Magnetic moments of Ca2CdCr3O9 (P21/m)

The starting structure is that of CaRhO3 (P21/m), with Rh replaced by Cr, and the Ca on one of its sites replaced by Cd.

VASP relaxed the atoms and the lattice in PBE+U, with PBE PAW potentials (O, Ca_pv, Cr_pv, Cd), a 520 eV cutoff, Gaussian smearing of 0.05 eV, U = 3.7 eV on Cr d and 3×8×2 k-points along the computed cell's own vectors. r2SCAN was run once at that geometry, with no U, from the same starting spins. Its potential for Cr has the 3p shell in the core. The spins are collinear and spin–orbit coupling is left out, so no moment has an orbital part. An atom's moment is the part within a sphere round it, so the atoms' moments needn't add up to the cell's. In a test, such moments on V to Ni lay typically 0.2 to 0.4 μB from measured ordered moments. In a test, a search of spin orders like the one below ended with antiparallel spins for three in four known antiferromagnets, and with parallel ones for seven in eight ferromagnets.

Computing times, on virtual CPUs of a shared Intel Xeon server
Method | k-points | Work | Runs | Total CPU time
PBE+U (VASP) | 3×8×2 | 1 cell of 30 atoms, relaxed | 7 | 11 h
r2SCAN (VASP) | 3×8×2 | 1 cell of 30 atoms, fixed geometry | 1 | 2.6 h
A total includes any relaxation, mostly from another method's geometry, and further runs for band edges, spin states, other properties or references, whose cells and meshes can differ.

In a metal, r2SCAN tends to overstate moments. The PBE+U formation energy is against the pure elements, each relaxed by the same method but with no U on Cr. It includes the fitted corrections of Wang et al. (2021) that the Materials Project uses: −0.687 eV for each O and −1.999 eV for each Cr. In a test on known compounds, such values lay typically 0.05 eV per atom from measured enthalpies, and over 0.18 in one case of ten. It doesn't show whether the crystal is stable against other compounds.

The crystal is monoclinic (P21/m). Its 30-atom cell in JSON:
{"lattice_angstrom": [[8.9137, 0.0, -0.0446], [0.0, 3.0192, 0.0], [-3.1181, 0.0, 12.2518]], "species": ["O", "O", "O", "O", "O", "O", "O", "O", "O", "O", "O", "O", "O", "O", "O", "O", "O", "O", "Ca", "Ca", "Ca", "Ca", "Cr", "Cr", "Cr", "Cr", "Cr", "Cr", "Cd", "Cd"], "fractional": [[0.8644, 0.25, 0.828], [0.1356, 0.75, 0.172], [0.7785, 0.75, 0.6095], [0.2215, 0.25, 0.3905], [0.1315, 0.75, 0.5468], [0.8685, 0.25, 0.4532], [0.4178, 0.75, 0.5605], [0.5822, 0.25, 0.4395], [0.314, 0.25, 0.7058], [0.686, 0.75, 0.2942], [0.5636, 0.75, 0.8086], [0.4364, 0.25, 0.1914], [0.1164, 0.75, 0.7932], [0.8836, 0.25, 0.2068], [0.3851, 0.25, 0.912], [0.6149, 0.75, 0.088], [0.1139, 0.25, 0.9853], [0.8861, 0.75, 0.0147], [0.614, 0.25, 0.6702], [0.386, 0.75, 0.3298], [0.3317, 0.75, 0.0502], [0.6683, 0.25, 0.9498], [0.2728, 0.25, 0.5424], [0.7272, 0.75, 0.4576], [0.9926, 0.75, 0.8911], [0.0074, 0.25, 0.1089], [0.6463, 0.25, 0.1947], [0.3537, 0.75, 0.8053], [0.9986, 0.25, 0.6484], [0.0014, 0.75, 0.3516]]}

Spin moments in μB, in the same order of atoms:
PBE+U: −0.10 −0.10 −0.09 −0.09 −0.08 −0.08 −0.12 −0.12 −0.10 −0.10 −0.08 −0.08 −0.15 −0.15 −0.06 −0.06 −0.06 −0.06 0.00 0.00 0.00 0.00 2.24 2.24 2.33 2.33 2.26 2.26 0.01 0.01
r2SCAN: −0.10 −0.10 −0.05 −0.05 −0.07 −0.07 −0.16 −0.16 −0.13 −0.13 −0.03 −0.03 −0.16 −0.16 −0.06 −0.06 −0.06 −0.06 0.01 0.01 0.00 0.00 2.19 2.19 2.28 2.28 2.25 2.25 0.01 0.01

Property | Method and value
Net spin moment of the 30-atom cell | PBE+U gives 12.00 μB, r2SCAN gives 12.00 μB
Formation energy | PBE+U gives −2.297 eV/atom
Volume | PBE+U gives 10.98 Å³ per atom

In PBE+U the state given has parallel spins, and no gap or one of under 0.1 eV. Its spins started with sizes of 4 μB on Cr. The crystal was first relaxed from a start with parallel spins, and two other patterns of signs were then tried at that geometry. The first state is the one given. The nearest other had antiparallel spins that don't cancel, with a net moment of 4.05 μB for this cell, and lay 7 meV per atom of Cr above it. So small a difference leaves the true order open. The relaxation kept the symmetry of the atoms and their starting spins. Any distortions of under 0.02 Å were then averaged out.